Ca2LaScCu2Se6 (P-1)

This crystal was built from CaScCuSe3 (P21/m) by making a 2 + 2 superlattice of Sc and La (010) planes (on the ordered crystal's own axes).

We optimised the atoms and lattice with plane-wave HSE06 in VASP, keeping the symmetry. For comparison we relaxed it with r2SCAN (VASP) and the machine-learned potential PET-OMat-S.

Computing times, on virtual CPUs of a shared Intel Xeon server
Method | k-points | One run
HSE06 (VASP) | 2×2×2 | 40 min on 16 CPUs
r2SCAN (VASP) | 3×3×3 | 10 min on 16 CPUs
LAK (VASP) | 3×3×3 | 9 min on 16 CPUs
r2SCANh (VASP) | 2×2×2 | 21 min on 16 CPUs
PET-OMat-S | n/a | under 1 s on 1 CPU
One run is the wall time to compute the 24-atom cell from scratch, at fixed geometry with those k-points, plus any analysis of its bands, orbitals and charges, which differs between methods. Semilocal runs correct the energies, forces and stresses of HSE06 (VASP) for a coarse k-mesh, and a single run's time leaves them out.

The HSE06 k-mesh is coarse, which can put its gap about 0.05 eV off.

Method | Band gap (eV) | Formation energy (eV/atom) | Volume per atom (Å³) | Bulk modulus (GPa)
HSE06 | 1.47 | −1.667 | 24.23 | n/a
r2SCAN | 0.76 | −1.679 | 24.21 | n/a
PET-OMat-S | n/a | −1.453 | 24.39 | 48

In HSE06 the valence edge is mainly Se p and Cu d; the conduction edge is mainly Sc d and La d.

At 0 K, PET-OMat-S finds no imaginary vibration at the zone centre.

data_Ca2LaScCu2Se6
_symmetry_space_group_name_H-M 'P-1'
_symmetry_Int_Tables_number 2
_cell_length_a 8.038
_cell_length_b 8.318
_cell_length_c 8.896
_cell_angle_alpha 102.17
_cell_angle_beta 90.05
_cell_angle_gamma 90.04
loop_
_atom_site_label
_atom_site_fract_x
_atom_site_fract_y
_atom_site_fract_z
Ca1 0.3714 0.1835 0.2378
Ca2 0.8742 0.1834 0.2413
La1 0.3703 0.6709 0.1714
Sc1 0.1252 0.325 0.828
Cu1 0.372 0.0853 0.5848
Cu2 0.1253 0.9234 0.4228
Se1 0.3607 0.0999 0.869
Se2 0.1094 0.9082 0.1433
Se3 0.6401 0.433 0.1744
Se4 0.1095 0.4193 0.1493
Se5 0.6221 0.2209 0.4953
Se6 0.1234 0.2355 0.5178

Sc has 6 Se at 2.70 to 2.82 Å.